Relaxed structures: TiVO4

One point defect at a time was put into TiVO4: Ti vacancy; O interstitial. The perfect cell has 36 atoms. Its lattice was held, and the atoms relaxed.

A neutral Ti vacancy in TiVO4 (Pc), 36-atom cell, spin-polarized, relaxed in PBE:
35
Lattice="-2.1831 4.607 4.9977 -5.4919 -4.607 0.1351 3.3088 -4.607 4.8626" pbc="T T T"
O -0.738 -0.175 0.547
V -1.782 -3.341 1.393
O -0.373 -2.52 1.9
O -3.112 -2.127 2.067
O -1.803 -4.306 2.931
O -1.931 0.156 2.907
O -4.448 -4.914 3.066
O -4.587 -0.273 3.09
Ti -0.241 -3.605 3.841
V -3.236 -5.776 3.859
V -3.146 -1.251 3.851
O 1.32 -2.482 4.385
O -1.545 2.703 4.436
O -1.412 -6.604 4.451
O -1.396 -2.005 4.476
O -4.115 2.118 4.599
O -4.029 -2.457 4.68
O -2.943 -4.823 5.395
O -0.11 -4.301 5.515
O -2.94 -0.169 5.469
O -0.111 0.234 5.612
O -5.619 0.295 5.552
Ti -1.478 -1.183 6.148
V -4.263 -3.524 6.184
Ti -6.621 -1.071 6.224
Ti -1.405 -5.87 6.279
V 1.58 -3.668 6.343
O -2.651 -7.093 6.843
O -2.485 -2.551 6.974
O 0.222 -2.062 7.009
O -5.216 -2.049 7.067
O -4.033 -4.338 7.936
O -1.25 -0.242 8.002
Ti -2.592 -3.417 8.641
V 0.28 -1.356 8.589

A neutral O interstitial in TiVO4 (Pc), 36-atom cell, spin-polarized, relaxed in PBE:
37
Lattice="-2.1831 4.607 4.9977 -5.4919 -4.607 0.1351 3.3088 -4.607 4.8626" pbc="T T T"
O -0.715 -0.236 0.491
V -1.996 -3.348 1.314
O -0.352 -2.54 2.042
O -5.663 -2.611 2.129
O -3.005 -2.049 2.206
O -1.854 0.259 3.011
O -1.878 -4.361 3.064
O -4.61 -0.228 3.148
O -4.569 -4.874 3.166
Ti -0.301 1.108 3.648
V -2.917 -5.603 3.764
Ti -0.165 -3.302 3.832
V -3.083 -1.135 3.787
O -1.403 -6.61 4.533
O 1.392 -2.533 4.46
O -1.399 2.578 4.517
O -4.111 -2.5 4.646
O -1.428 -1.983 4.557
O -4.1 2.147 4.779
O -0.109 -4.353 5.496
O -2.997 -0.183 5.53
O -0.176 0.35 5.504
O -2.94 -4.799 5.563
O -5.69 0.295 5.662
V 1.561 -3.625 6.064
Ti -1.41 -5.693 6.205
Ti -1.426 -0.895 6.189
Ti -1.299 3.313 6.247
V -4.059 -3.337 6.254
O 0.793 -1.884 6.869
O -2.746 -2.514 7.039
O -5.263 -2.047 7.119
O -0.502 -2.392 7.186
O -1.284 -0.186 7.985
O -4.082 -4.34 8.084
V 0.228 -1.241 8.626
Ti -2.628 -3.561 8.795
